Relaxed structures: MgCd2SSe2

Films of MgCd2SSe2 with (11-20) faces were cut to different thicknesses. Each has the bulk's composition, and bare surfaces. The in-plane lattice was held at the bulk's, and all atoms relaxed.

MgCd2SSe2 (P3m1), relaxed in PBEsol:
{"group": "P3m1", "cell": {"a": 3.885, "c": 9.513}, "sites": [["Cd", "1b", "1/3", "2/3", 0.011], ["Cd", "1c", "2/3", "1/3", 0.6625], ["Mg", "1a", 0, 0, 0.3234], ["S", "1c", "2/3", "1/3", 0.1758], ["Se", "1a", 0, 0, 0.8384], ["Se", "1b", "1/3", "2/3", 0.4889]]}

The (11-20) surface of MgCd2SSe2 (P3m1), 3.9 Å film, relaxed in PBEsol:
12
Lattice="9.5118 0 0 0 6.7303 0 0 0 14.9426" pbc="T T F"
S 7.46 0.385 6.042
Se 1.301 5.099 6.031
Se 4.891 3.493 6.107
Cd 0.133 0.431 7.05
Cd 3.477 5.443 7.238
Mg 6.517 5.34 7.394
Mg 6.517 1.975 7.549
Cd 3.477 2.078 7.705
Cd 0.133 3.797 7.892
Se 4.891 0.128 8.836
Se 1.301 1.733 8.912
S 7.46 3.75 8.9

The (11-20) surface of MgCd2SSe2 (P3m1), 7.8 Å film, relaxed in PBEsol:
24
Lattice="9.5118 0 0 0 6.7303 0 0 0 18.8278" pbc="T T F"
Se 1.737 6.512 5.844
Se 5.07 3.305 6.127
S 7.65 0.816 6.484
Cd 3.235 1.521 7.062
Cd 3.209 4.837 7.148
Mg 6.352 5.466 7.088
Cd 9.19 2.433 7.382
Cd 0.064 6.094 7.802
Mg 6.234 2.054 8.215
Se 1.749 3.093 8.611
S 7.874 4.369 8.611
Se 4.708 6.613 8.652
S 7.874 1.004 10.217
Se 4.708 3.248 10.176
Se 1.749 6.458 10.217
Mg 6.234 5.419 10.613
Cd 0.064 2.729 11.025
Cd 9.19 5.798 11.446
Cd 3.209 1.472 11.68
Mg 6.352 2.101 11.74
Cd 3.235 4.886 11.766
S 7.65 4.181 12.343
Se 5.07 6.67 12.7
Se 1.737 3.146 12.983

The (11-20) surface of MgCd2SSe2 (P3m1), 9.7 Å film, relaxed in PBEsol:
30
Lattice="9.5118 0 0 0 6.7303 0 0 0 20.7704" pbc="T T F"
Se 4.995 3.334 6.346
Se 1.565 5.448 6.336
S 7.913 1.104 6.64
Cd 3.262 1.29 6.601
Cd 9.372 3.327 6.7
Mg 6.475 5.742 6.835
Cd 3.267 4.421 8.15
Cd 0.03 6.623 8.226
Se 4.757 0.028 8.431
Se 1.56 2.215 8.424
Mg 6.411 2.252 8.377
S 7.768 4.467 8.463
Cd 3.157 1.123 10.385
S 7.675 1.256 10.385
Cd 9.36 3.293 10.385
Se 4.684 3.491 10.385
Se 1.327 5.628 10.385
Mg 6.48 5.661 10.385
Se 4.757 0.028 12.339
Se 1.56 2.215 12.346
S 7.768 4.467 12.307
Mg 6.411 2.252 12.393
Cd 0.03 6.623 12.545
Cd 3.267 4.421 12.62
Mg 6.475 5.742 13.935
S 7.913 1.104 14.13
Cd 9.372 3.327 14.071
Cd 3.262 1.29 14.169
Se 4.995 3.334 14.424
Se 1.565 5.448 14.434
